Relaxed structures: C3H6N10O3

Hydrostatic pressure was applied to C3H6N10O3. The atoms and the lattice relaxed at each pressure.

C3H6N10O3 (P1), relaxed in r2SCAN+D3(BJ) (doubtful):
22
Lattice="3.9787 -0.0209 -0.0396 1.1963 6.7965 -0.0555 1.7272 1.4568 7.4659" pbc="T T T"
O 4.983 5.097 0.731
H 3.943 1.729 1.159
H 1.371 3.569 1.339
O 3.737 6.765 1.374
N 4.121 5.597 1.517
O 1.671 2.683 1.684
N 4.481 1.976 2.008
N 3.707 4.794 2.469
H 0.796 1.128 2.555
H 3.903 2.571 2.616
C 2.848 5.289 3.384
N 2.203 6.467 3.573
N 2.517 4.475 4.418
N 2.912 3.206 4.658
N 5.466 6.383 4.67
C 5.662 5.175 5.187
H 4.409 7.696 5.562
C 2.389 2.753 5.796
N 2.632 1.517 6.188
N 5.206 4.669 6.343
N 5.559 3.474 6.644
H 3.388 7.942 6.969

C3H6N10O3 (P1), relaxed in rVV10:
22
Lattice="3.9971 -0.0338 -0.0393 1.1797 6.8337 -0.0778 1.7309 1.4353 7.4704" pbc="T T T"
O 4.993 5.1 0.675
H 3.946 1.72 1.157
H 1.378 3.581 1.311
O 3.719 6.796 1.316
N 4.116 5.614 1.475
O 1.684 2.693 1.683
N 4.489 1.967 2.017
N 3.709 4.808 2.448
H 0.793 1.126 2.569
H 3.91 2.574 2.632
C 2.847 5.307 3.372
N 2.195 6.494 3.564
N 2.518 4.483 4.415
N 2.92 3.201 4.651
N 5.471 6.392 4.675
C 5.673 5.171 5.193
H 4.414 7.706 5.534
C 2.392 2.738 5.799
N 2.637 1.491 6.186
N 5.212 4.658 6.357
N 5.572 3.449 6.658
H 3.375 7.936 6.949

C3H6N10O3 (P1), relaxed in HSE06+D3(BJ):
22
Lattice="4.0539 0.008 0.0018 1.2686 6.8079 0.0186 1.8497 1.5382 7.5717" pbc="T T T"
O 5.088 5.149 0.846
H 4.058 1.778 1.268
H 1.407 3.601 1.402
O 3.881 6.816 1.5
N 4.246 5.652 1.633
O 1.701 2.712 1.736
N 4.602 2.04 2.105
H 0.841 1.166 2.615
N 3.826 4.859 2.576
H 4.023 2.634 2.712
C 2.975 5.354 3.498
N 2.325 6.518 3.689
N 2.656 4.542 4.532
N 3.042 3.277 4.764
N 5.674 6.46 4.824
C 5.879 5.261 5.338
H 4.608 7.768 5.719
C 2.533 2.816 5.892
N 2.762 1.577 6.274
N 5.435 4.747 6.498
N 5.791 3.567 6.79
H 3.589 8.014 7.126

C3H6N10O3 (P1), at 2 GPa, relaxed in rVV10:
22
Lattice="3.8871 -0.0674 -0.0645 1.0861 6.763 -0.2369 1.6207 1.2443 7.1487" pbc="T T T"
O 0.99 5.006 0.489
O 3.567 6.621 1.019
H 3.742 1.614 1.105
H 1.328 3.456 1.12
N 3.986 5.45 1.207
O 1.641 2.577 1.503
N 4.361 1.844 1.914
N 3.588 4.659 2.188
H 0.799 1.03 2.467
H 3.839 2.454 2.576
C 2.716 5.162 3.095
N 2.092 6.36 3.29
N 2.357 4.337 4.123
N 2.743 3.05 4.354
N 5.24 6.225 4.362
C 5.406 4.997 4.869
H 4.193 7.514 5.126
C 2.208 2.593 5.501
N 2.478 1.364 5.91
N 4.897 4.472 6.008
N 5.243 3.261 6.305
H 3.113 7.727 6.502

C3H6N10O3 (P1), at 2 GPa, relaxed in HSE06+D3(BJ):
22
Lattice="3.8997 -0.0324 -0.0373 1.1498 6.7358 -0.1515 1.6899 1.3359 7.2118" pbc="T T T"
O 1.007 5.01 0.594
H 3.803 1.665 1.176
H 1.349 3.474 1.201
O 3.664 6.631 1.166
N 4.053 5.479 1.33
O 1.644 2.597 1.557
N 4.412 1.91 1.971
N 3.652 4.703 2.288
H 0.822 1.071 2.5
H 3.882 2.509 2.618
C 2.792 5.202 3.194
N 2.169 6.376 3.389
N 2.444 4.387 4.211
N 2.819 3.119 4.439
N 5.346 6.277 4.472
C 5.517 5.07 4.975
H 4.298 7.556 5.259
C 2.298 2.659 5.562
N 2.541 1.434 5.958
N 5.032 4.545 6.113
N 5.371 3.361 6.397
H 3.244 7.788 6.632

C3H6N10O3 (P1), at 4 GPa, relaxed in r2SCAN+D3(BJ) (doubtful):
22
Lattice="3.8079 -0.0893 -0.0736 1.0208 6.644 -0.3395 1.5574 1.1043 6.9107" pbc="T T T"
O 0.985 4.876 0.373
O 3.473 6.426 0.851
H 1.292 3.337 1.006
N 3.899 5.279 1.048
H 3.623 1.526 1.065
O 1.601 2.469 1.379
N 4.282 1.741 1.83
N 3.498 4.5 2.014
H 0.801 0.952 2.374
H 3.796 2.345 2.508
C 2.618 5.002 2.896
N 2.012 6.193 3.086
N 2.243 4.186 3.908
N 2.625 2.916 4.147
N 5.073 6.041 4.126
C 5.218 4.824 4.63
H 4.043 7.307 4.865
C 2.099 2.476 5.289
N 2.389 1.276 5.728
N 4.696 4.303 5.751
N 5.041 3.111 6.053
H 2.95 7.537 6.204

C3H6N10O3 (P1), at 4 GPa, relaxed in rVV10:
22
Lattice="3.8236 -0.0964 -0.0789 1.0141 6.6898 -0.3376 1.5534 1.1154 6.9596" pbc="T T T"
O 0.975 4.915 0.357
O 3.459 6.485 0.839
H 1.288 3.37 1.004
N 3.894 5.323 1.046
H 3.623 1.527 1.07
O 1.605 2.496 1.392
N 4.282 1.751 1.847
N 3.501 4.539 2.029
H 0.795 0.967 2.405
H 3.789 2.364 2.528
C 2.62 5.043 2.924
N 2.013 6.245 3.12
N 2.245 4.217 3.942
N 2.628 2.932 4.174
N 5.086 6.081 4.169
C 5.233 4.85 4.67
H 4.057 7.351 4.891
C 2.1 2.483 5.327
N 2.398 1.273 5.76
N 4.703 4.321 5.798
N 5.05 3.113 6.098
H 2.954 7.559 6.243

C3H6N10O3 (P1), at 4 GPa, relaxed in HSE06+D3(BJ):
22
Lattice="3.8193 -0.0638 -0.0562 1.0687 6.664 -0.2636 1.6048 1.1947 6.9944" pbc="T T T"
O 0.991 4.912 0.444
O 3.534 6.487 0.961
H 3.66 1.576 1.126
H 1.308 3.383 1.077
N 3.942 5.345 1.145
O 1.606 2.511 1.44
N 4.309 1.811 1.89
N 3.547 4.577 2.107
H 0.811 1.001 2.426
H 3.811 2.412 2.559
C 2.678 5.077 3
N 2.07 6.255 3.194
N 2.314 4.262 4.009
N 2.688 2.996 4.237
N 5.156 6.126 4.25
C 5.309 4.917 4.748
H 4.128 7.384 4.987
C 2.168 2.542 5.363
N 2.433 1.333 5.78
N 4.8 4.387 5.874
N 5.139 3.206 6.16
H 3.05 7.613 6.336

C3H6N10O3 (P1), at 6 GPa, relaxed in r2SCAN+D3(BJ) (doubtful):
22
Lattice="3.7717 -0.1145 -0.0837 0.9619 6.5662 -0.418 1.5099 0.9984 6.7664" pbc="T T T"
O 0.968 4.793 0.274
O 3.392 6.302 0.713
H 1.262 3.265 0.92
N 3.832 5.165 0.926
H 3.545 1.454 1.037
O 1.572 2.4 1.298
N 4.231 1.662 1.778
N 3.435 4.391 1.893
H 0.793 0.898 2.326
H 3.768 2.269 2.468
C 2.547 4.892 2.764
N 1.948 6.084 2.952
N 2.159 4.076 3.768
N 2.545 2.809 4.012
N 4.961 5.905 3.973
C 5.094 4.687 4.472
H 3.948 7.15 4.687
C 2.025 2.377 5.158
N 2.34 1.196 5.617
N 4.559 4.164 5.586
N 4.914 2.979 5.897
H 2.837 7.376 6.01

C3H6N10O3 (P1), at 6 GPa, relaxed in rVV10:
22
Lattice="3.7848 -0.123 -0.0873 0.9522 6.6128 -0.4133 1.5081 1.0122 6.8269" pbc="T T T"
O 0.957 4.833 0.264
O 3.373 6.361 0.709
H 1.257 3.298 0.92
N 3.825 5.208 0.932
H 3.543 1.452 1.047
O 1.575 2.428 1.313
N 4.228 1.672 1.8
N 3.436 4.43 1.917
H 0.789 0.916 2.363
H 3.756 2.29 2.491
C 2.547 4.935 2.8
N 1.947 6.138 2.995
N 2.159 4.108 3.811
N 2.546 2.826 4.047
N 4.972 5.946 4.027
C 5.106 4.714 4.524
H 3.959 7.197 4.725
C 2.026 2.387 5.206
N 4.564 4.183 5.645
N 2.351 1.195 5.659
N 4.922 2.982 5.954
H 2.841 7.401 6.062

C3H6N10O3 (P1), at 6 GPa, relaxed in HSE06+D3(BJ):
22
Lattice="3.7664 -0.0876 -0.0704 1.0084 6.5996 -0.3432 1.5431 1.0911 6.8388" pbc="T T T"
O 0.976 4.838 0.34
O 3.443 6.376 0.819
H 1.275 3.315 0.987
N 3.863 5.241 1.015
H 3.564 1.508 1.088
O 1.574 2.448 1.356
N 4.24 1.736 1.83
N 3.469 4.476 1.976
H 0.802 0.95 2.373
H 3.762 2.339 2.512
C 2.594 4.976 2.86
N 1.997 6.157 3.054
N 2.218 4.161 3.862
N 2.593 2.897 4.093
N 5.021 6.004 4.089
C 5.16 4.793 4.582
H 4.008 7.243 4.796
C 2.077 2.45 5.222
N 2.363 1.256 5.658
N 4.637 4.261 5.701
N 4.979 3.083 5.99
H 2.914 7.471 6.129

C3H6N10O3 (P1), at 8 GPa, relaxed in r2SCAN+D3(BJ) (doubtful):
22
Lattice="3.7391 -0.131 -0.0941 0.9193 6.5047 -0.4692 1.4669 0.9292 6.6627" pbc="T T T"
O 0.953 4.736 0.21
O 3.325 6.216 0.62
N 3.777 5.085 0.843
H 1.237 3.217 0.858
H 3.482 1.405 1.013
O 1.548 2.353 1.238
N 4.186 1.611 1.736
N 3.382 4.314 1.809
H 0.786 0.866 2.295
H 3.737 2.223 2.431
C 2.489 4.813 2.672
N 1.897 6.006 2.861
N 2.092 3.996 3.67
N 2.479 2.732 3.915
N 4.871 5.81 3.865
C 4.993 4.59 4.359
H 3.871 7.032 4.564
C 1.964 2.305 5.065
N 2.297 1.137 5.537
N 4.448 4.064 5.467
N 4.809 2.884 5.782
H 2.749 7.255 5.876

C3H6N10O3 (P1), at 8 GPa, relaxed in rVV10:
22
Lattice="3.7536 -0.1386 -0.0977 0.9119 6.5539 -0.4658 1.4661 0.9423 6.7189" pbc="T T T"
O 0.947 4.777 0.199
O 3.312 6.277 0.616
N 3.774 5.13 0.848
H 1.233 3.25 0.857
H 3.481 1.402 1.024
O 1.552 2.38 1.249
N 4.186 1.622 1.757
N 3.386 4.354 1.83
H 0.784 0.883 2.33
H 3.73 2.244 2.454
C 2.491 4.857 2.705
N 1.9 6.062 2.901
N 2.093 4.03 3.708
N 2.481 2.75 3.946
N 4.885 5.853 3.916
C 5.007 4.62 4.407
H 3.885 7.084 4.598
C 1.965 2.316 5.108
N 4.454 4.085 5.52
N 2.308 1.139 5.576
N 4.816 2.889 5.833
H 2.755 7.284 5.922

C3H6N10O3 (P1), at 8 GPa, relaxed in HSE06+D3(BJ):
22
Lattice="3.7294 -0.1066 -0.082 0.9606 6.5399 -0.4048 1.4948 1.0096 6.717" pbc="T T T"
O 0.962 4.777 0.263
O 3.371 6.284 0.711
H 1.248 3.261 0.917
N 3.802 5.155 0.916
H 3.494 1.453 1.057
O 1.548 2.396 1.289
N 4.189 1.676 1.781
N 3.409 4.392 1.875
H 0.794 0.91 2.332
H 3.726 2.282 2.471
C 2.528 4.891 2.75
N 1.938 6.073 2.944
N 2.143 4.075 3.746
N 2.52 2.813 3.98
N 4.918 5.899 3.961
C 5.047 4.688 4.45
H 3.919 7.121 4.65
C 2.008 2.372 5.113
N 2.312 1.193 5.564
N 4.514 4.154 5.563
N 4.86 2.981 5.856
H 2.811 7.347 5.97
